Relaxed structures: In3PAs2

In In3PAs2, every In atom was replaced by Al or Ga. Each began in the structure of In3PAs2, and the atoms and the lattice relaxed within its symmetry.

In3PAs2 (I4/mmm), relaxed in PBEsol (VASP):
{"group": "I4/mmm", "cell": {"a": 3.954, "c": 16.779}, "sites": [["As", "4e", 0, 0, 0.1677], ["In", "2a", 0, 0, 0], ["In", "4e", 0, 0, 0.338], ["P", "2b", 0, 0, 0.5]]}

Al3PAs2 (I4/mmm), relaxed in PBEsol (VASP):
{"group": "I4/mmm", "cell": {"a": 3.664, "c": 15.538}, "sites": [["Al", "2a", 0, 0, 0], ["Al", "4e", 0, 0, 0.3396], ["As", "4e", 0, 0, 0.1681], ["P", "2b", 0, 0, 0.5]]}

Ga3PAs2 (I4/mmm), relaxed in r2SCAN (VASP):
{"group": "I4/mmm", "cell": {"a": 3.718, "c": 15.778}, "sites": [["As", "4e", 0, 0, 0.1672], ["Ga", "2a", 0, 0, 0], ["Ga", "4e", 0, 0, 0.3395], ["P", "2b", 0, 0, 0.5]]}

Ga3PAs2 (I4/mmm), relaxed in PBEsol (VASP):
{"group": "I4/mmm", "cell": {"a": 3.698, "c": 15.735}, "sites": [["As", "4e", 0, 0, 0.1679], ["Ga", "2a", 0, 0, 0], ["Ga", "4e", 0, 0, 0.3399], ["P", "2b", 0, 0, 0.5]]}

Ga3PAs2 (I4/mmm), held on the lattice of In3PAs2, relaxed in r2SCAN (VASP):
{"group": "I4/mmm", "cell": {"a": 3.978, "c": 16.885}, "sites": [["As", "4e", 0, 0, 0.1536], ["Ga", "2a", 0, 0, 0], ["Ga", "4e", 0, 0, 0.3537], ["P", "2b", 0, 0, 0.5]]}

Ga3PAs2 (I4/mmm), held on the lattice of In3PAs2, relaxed in PBEsol (VASP):
{"group": "I4/mmm", "cell": {"a": 3.954, "c": 16.778}, "sites": [["As", "4e", 0, 0, 0.1592], ["Ga", "2a", 0, 0, 0], ["Ga", "4e", 0, 0, 0.3481], ["P", "2b", 0, 0, 0.5]]}
